Relaxed structures: RhIn5

In RhIn5, one In atom in 20 (site 2 of 4) was replaced by Tl or Pb. All runs used one cell of 24 atoms, in which the atoms and the lattice relaxed.

Tl substituting for In (site 2 of 4) in RhIn5 (Pmma), 1 in 20, relaxed in r2SCAN:
24
Lattice="0 8.3332 0 0 -4.1666 -7.3717 -8.9083 0 0" pbc="T T T"
In -4.374 4.167 -7.274
In -0.081 4.167 -7.274
In -2.227 -2.01 -6.734
In -2.227 2.01 -6.734
Rh -6.681 0 -5.929
Rh -6.681 4.167 -5.933
In -8.383 -2.054 -5.076
In -4.979 -2.054 -5.076
In -8.383 2.054 -5.076
In -4.979 2.054 -5.076
In -2.227 0 -4.21
In -2.227 4.167 -4.206
In -6.681 0 -3.18
Tl -6.681 4.167 -3.095
In -3.922 2.045 -2.308
In -0.533 2.045 -2.308
In -3.922 6.288 -2.308
In -0.533 6.288 -2.308
Rh -2.227 0 -1.473
Rh -2.227 4.167 -1.487
In -6.681 1.993 -0.61
In -6.681 6.34 -0.61
In -8.858 4.167 -0.088
In -4.505 4.167 -0.088

Tl substituting for In (site 2 of 4) in RhIn5 (Pmma), 1 in 20, relaxed in PBEsol:
24
Lattice="0 8.201 0 0 -4.1005 -7.3505 -8.8587 0 0" pbc="T T T"
In -4.371 4.101 -7.283
In -0.058 4.101 -7.283
In -2.215 -1.999 -6.725
In -2.215 1.999 -6.725
Rh -6.644 0 -5.904
Rh -6.644 4.1 -5.91
In -8.34 -2.031 -5.047
In -4.948 -2.031 -5.047
In -8.34 2.031 -5.047
In -4.948 2.031 -5.047
In -2.215 0 -4.222
In -2.215 4.1 -4.221
In -6.644 0 -3.142
Tl -6.644 4.1 -3.066
In -3.905 2.023 -2.314
In -0.524 2.023 -2.314
In -3.905 6.178 -2.314
In -0.524 6.178 -2.314
Rh -2.215 0 -1.471
Rh -2.215 4.101 -1.482
In -6.644 1.985 -0.603
In -6.644 6.216 -0.603
In -8.824 4.1 -0.062
In -4.464 4.1 -0.062

Tl substituting for In (site 2 of 4) in RhIn5 (Pmma), 1 in 20, relaxed in HSE06:
24
Lattice="0 8.3162 0 0 -4.1581 -7.3731 -8.9123 0 0" pbc="T T T"
In -4.389 4.158 -7.294
In -0.067 4.158 -7.294
In -2.228 -2.019 -6.767
In -2.228 2.019 -6.767
Rh -6.684 0 -5.93
Rh -6.684 4.158 -5.934
In -8.385 -2.055 -5.075
In -4.984 -2.055 -5.075
In -8.385 2.055 -5.075
In -4.984 2.055 -5.075
In -2.228 0 -4.22
In -2.228 4.158 -4.216
In -6.684 0 -3.17
Tl -6.684 4.158 -3.086
In -3.922 2.045 -2.308
In -0.534 2.045 -2.308
In -3.922 6.271 -2.308
In -0.534 6.271 -2.308
Rh -2.228 0 -1.472
Rh -2.228 4.158 -1.487
In -6.684 2.005 -0.582
In -6.684 6.311 -0.582
In -8.873 4.158 -0.071
In -4.495 4.158 -0.071

Pb substituting for In (site 2 of 4) in RhIn5 (Pmma), 1 in 20, relaxed in r2SCAN:
24
Lattice="0 8.4125 0 0 -4.2063 -7.3778 -8.8408 0 0" pbc="T T T"
In -4.348 4.206 -7.304
In -0.073 4.206 -7.304
In -2.21 -2.043 -6.744
In -2.21 2.043 -6.744
Rh -6.631 0 -5.922
Rh -6.631 4.206 -5.923
In -8.323 -2.078 -5.083
In -4.938 -2.078 -5.083
In -8.323 2.078 -5.083
In -4.938 2.078 -5.083
In -2.21 0 -4.22
In -2.21 4.206 -4.196
In -6.631 0 -3.177
Pb -6.631 4.206 -3.157
In -3.898 2.08 -2.304
In -0.523 2.08 -2.304
In -3.898 6.333 -2.304
In -0.523 6.333 -2.304
Rh -2.21 0 -1.498
Rh -2.21 4.206 -1.465
In -6.631 2.004 -0.585
In -6.631 6.409 -0.585
In -8.782 4.206 -0.08
In -4.479 4.206 -0.08

Pb substituting for In (site 2 of 4) in RhIn5 (Pmma), 1 in 20, relaxed in PBEsol:
24
Lattice="0 8.2248 0 0 -4.1124 -7.396 -8.8003 0 0" pbc="T T T"
In -4.335 4.112 -7.328
In -0.065 4.112 -7.328
In -2.2 -2 -6.772
In -2.2 2 -6.772
Rh -6.6 0 -5.941
Rh -6.6 4.112 -5.933
In -8.299 -2.03 -5.083
In -4.901 -2.03 -5.083
In -8.299 2.03 -5.083
In -4.901 2.03 -5.083
In -2.2 0 -4.241
In -2.2 4.112 -4.226
In -6.6 0 -3.17
Pb -6.6 4.112 -3.14
In -3.89 2.035 -2.325
In -0.51 2.035 -2.325
In -3.89 6.189 -2.325
In -0.51 6.189 -2.325
Rh -2.2 0 -1.491
Rh -2.2 4.112 -1.47
In -6.6 1.966 -0.581
In -6.6 6.259 -0.581
In -8.748 4.112 -0.074
In -4.452 4.112 -0.074

Pb substituting for In (site 2 of 4) in RhIn5 (Pmma), 1 in 20, relaxed in HSE06:
24
Lattice="0 8.3963 0 0 -4.1981 -7.3759 -8.8421 0 0" pbc="T T T"
In -4.368 4.198 -7.325
In -0.053 4.198 -7.325
In -2.211 -2.058 -6.773
In -2.211 2.058 -6.773
Rh -6.632 0 -5.922
Rh -6.632 4.198 -5.915
In -8.322 -2.08 -5.081
In -4.941 -2.08 -5.081
In -8.322 2.08 -5.081
In -4.941 2.08 -5.081
In -2.211 0 -4.229
In -2.211 4.198 -4.206
In -6.632 0 -3.166
Pb -6.632 4.198 -3.141
In -3.897 2.08 -2.304
In -0.524 2.08 -2.304
In -3.897 6.316 -2.304
In -0.524 6.316 -2.304
Rh -2.211 0 -1.495
Rh -2.211 4.198 -1.465
In -6.632 2.019 -0.559
In -6.632 6.378 -0.559
In -8.799 4.198 -0.058
In -4.464 4.198 -0.058
